Relaxed structures: Ge3Si3N8

In Ge3Si3N8, one N atom in 16 (site 3 of 8) was replaced by C or S. All runs used one cell of 28 atoms, in which the atoms and the lattice relaxed.

Ge3Si3N8 (Pm), relaxed in LDA (Quantum ESPRESSO):
{"group": "Pm", "cell": {"a": 7.772, "b": 2.977, "c": 7.797, "beta": 119.88}, "sites": [["Ge", "1a", 0.2399, 0, 0.4139], ["Ge", "1b", 0.4049, 0.5, 0.1678], ["Ge", "1b", 0.8255, 0.5, 0.23], ["N", "1a", 0.3182, 0, 0.0164], ["N", "1a", 0.3367, 0, 0.6785], ["N", "1a", 0.7016, 0, 0.6726], ["N", "1a", 0.9731, 0, 0.3005], ["N", "1b", 0.0272, 0.5, 0.6959], ["N", "1b", 0.3115, 0.5, 0.3385], ["N", "1b", 0.6623, 0.5, 0.9596], ["N", "1b", 0.6698, 0.5, 0.3427], ["Si", "1a", 0.1684, 0, 0.7625], ["Si", "1a", 0.5929, 0, 0.824], ["Si", "1b", 0.768, 0.5, 0.597]]}

C substituting for N (site 3 of 8) in Ge3Si3N8 (Pm), 1 in 16, spin-polarized, relaxed in LDA (Quantum ESPRESSO):
28
Lattice="0 -5.9847 0 7.8409 0 0.0026 3.9227 2.9924 6.7352" pbc="T T T"
N 5.403 -2.992 0.201
N 5.386 0 0.208
Si 5.348 -4.487 1.158
Si 5.348 -1.497 1.158
Ge 2.25 -4.486 1.593
Ge 2.25 -1.499 1.593
N 1.303 -2.992 2.016
N 1.312 0 2.002
N 3.963 -4.464 2.204
N 6.753 -4.492 2.239
N 3.963 -1.521 2.204
N 6.753 -1.492 2.239
Si 7.569 -2.992 2.733
Si 7.583 0 2.728
Ge 4.116 -1.518 4.019
Ge 4.116 1.518 4.019
N 7.885 -2.992 4.433
N 7.939 0 4.42
C 5.004 0 4.532
N 4.962 -2.992 4.562
N 10.254 -1.507 4.731
N 10.254 1.507 4.731
Si 9.449 -2.992 5.187
Si 9.488 0 5.181
Ge 6.46 -2.992 5.56
Ge 6.537 0 5.561
N 6.521 -1.5 6.558
N 6.521 1.5 6.558

S substituting for N (site 3 of 8) in Ge3Si3N8 (Pm), 1 in 16, relaxed in LDA (Quantum ESPRESSO):
28
Lattice="0 -5.9455 0 7.8937 0 0.1386 4.0628 2.9727 6.7747" pbc="T T T"
N 5.454 -2.973 0.173
N 5.509 0 0.181
Si 5.444 -4.463 1.14
Si 5.444 -1.483 1.14
Ge 2.378 -4.47 1.685
Ge 2.378 -1.475 1.685
N 1.406 -2.973 2.002
N 1.374 0 1.993
N 6.856 -4.456 2.229
N 6.856 -1.49 2.229
N 4.11 -4.434 2.262
N 4.11 -1.512 2.262
Si 7.654 0 2.749
Si 7.676 -2.973 2.756
Ge 4.225 -1.447 4.094
Ge 4.225 1.447 4.094
N 7.962 -2.973 4.456
N 7.926 0 4.463
N 5.028 -2.973 4.715
N 10.296 -1.492 4.66
N 10.296 1.492 4.66
Si 9.542 -2.973 5.18
Si 9.544 0 5.17
Ge 6.603 -2.973 5.645
Ge 6.726 0 5.807
S 4.521 0 5.958
N 6.925 -1.545 6.699
N 6.925 1.545 6.699
